Zr2PdS6 (P-1)

Zr2PdS6 was derived from Ti2PdS6 (P-1) by replacing Ti by Zr.

Structure relaxed by HSE06+D3 in the program VASP. Relaxed separately: r2SCAN+D3(BJ) (VASP) and the machine-learned potential SevenNet-0+D3(BJ).

Computing times, on virtual CPUs of a shared Intel Xeon server
Method | k-points | One run
HSE06+D3 (VASP) | 5×3×2 | 5.5 min on 16 CPUs
r2SCAN+D3(BJ) (VASP) | 9×5×3 | 4.2 min on 2 CPUs
MS-B86bl (VASP) | 9×5×3 | 4.2 min on 2 CPUs
SCAN0 (VASP) | 5×3×2 | 3.2 min on 16 CPUs
SevenNet-0+D3(BJ) | n/a | under 1 s on 1 CPU
One run is the wall time to compute the 9-atom cell from scratch, at fixed geometry with those k-points, plus any analysis of its bands, orbitals and charges, which differs between methods. Semilocal runs correct the energies, forces and stresses of HSE06+D3 (VASP) for a coarse k-mesh, and a single run's time leaves them out.

The formation energy's elemental references include the S8 molecule. HSE06+D3 (VASP): In tests on layered crystals, this functional mostly had a layer's own lattice within 1%, but put the layers 2 to 3% too far apart. The HSE06+D3 k-mesh is coarse, which can put its gap about 0.05 eV off.

Property | Method and value
Band gap (eV) | HSE06+D3 gives 1.50, r2SCAN+D3(BJ) gives 0.92
Formation energy (eV/atom) | r2SCAN+D3(BJ) gives −1.278, SevenNet-0+D3(BJ) gives −1.161
Volume per atom (Å³) | HSE06+D3 gives 21.05, r2SCAN+D3(BJ) gives 20.52, SevenNet-0+D3(BJ) gives 18.89
Bulk modulus (GPa) | SevenNet-0+D3(BJ) gives 55
Harmonic-mean electron mass (m_e) | HSE06+D3 gives 0.441
Harmonic-mean hole mass (m_e) | HSE06+D3 gives 0.78, r2SCAN+D3(BJ) gives 0.74

In HSE06+D3 the gap is indirect. SCAN0 typically makes a semiconductor's gap 0.7 eV too wide. The hybrid SCAN0 in the program VASP disagrees on the band gap, giving 2.38 eV.

At 0 K, SevenNet-0+D3(BJ) finds no imaginary vibration in a supercell of 72 atoms.

data_Zr2PdS6
_symmetry_space_group_name_H-M 'P-1'
_symmetry_Int_Tables_number 2
_cell_length_a 3.448
_cell_length_b 5.968
_cell_length_c 9.92
_cell_angle_alpha 101.49
_cell_angle_beta 96.55
_cell_angle_gamma 105.73
loop_
_atom_site_label
_atom_site_fract_x
_atom_site_fract_y
_atom_site_fract_z
S1 0.0312 0.8332 0.4565
S2 0.1164 0.3109 0.8871
S3 0.1811 0.242 0.2299
Zr1 0.444 0.0625 0.7305
Pd1 0 0 0

Zr has 7 S at 2.51 to 2.80 Å; Pd has 4 S at 2.32 to 2.36 Å.